SnMgTe2 (R-3m)

SnMgTe2 was built from SnZnTe2 (R-3m; itself made from InTe by substitution) by replacing Zn by Mg.

How was it computed?
Structure relaxed by PBEsol in the program VASP. Relaxed separately: the machine-learned potential PET-OMat-S.

Computing times, on virtual CPUs of a shared server
Method | k-points | One run
PBEsol (VASP) | 9×9×9 | not given
rSCAN (GPAW) | 9×9×9 | 19 min on 2 CPUs
PET-OMat-S | n/a | under 1 s on 1 CPU
One run is the wall time to compute the 4-atom cell from scratch, at fixed geometry with those k-points, plus any analysis of its bands, orbitals and charges, which differs between methods.

The density of states is a broadened average over interpolated bands, and can be 20% or more from the value at the Fermi level itself. The orbitals' densities at the program's own Fermi level add up to more than the PBEsol density of states. Two such values in three are over 10% too low, and some by half.

Where are the atoms?
data_SnMgTe2
_symmetry_space_group_name_H-M 'R-3m'
_symmetry_Int_Tables_number 166
_cell_length_a 4.339
_cell_length_b 4.339
_cell_length_c 21.133
_cell_angle_alpha 90
_cell_angle_beta 90
_cell_angle_gamma 120
loop_
_atom_site_label
_atom_site_fract_x
_atom_site_fract_y
_atom_site_fract_z
Mg1 0 0 0.5
Sn1 0 0 0
Te1 0 0 0.2432

What does the calculation predict?
Property | PBEsol | PET-OMat-S
Formation energy (eV/atom) | −0.531 | −0.542
Volume per atom (Å³) | 28.72 | 29.92
Bulk modulus (GPa) | n/a | 42
Density of states at E_F (states/eV per atom) | 0.05 | n/a

It has no band gap in PBEsol.

What is known of its stability?
At 0 K, PET-OMat-S finds no imaginary vibration in a supercell of 16 atoms.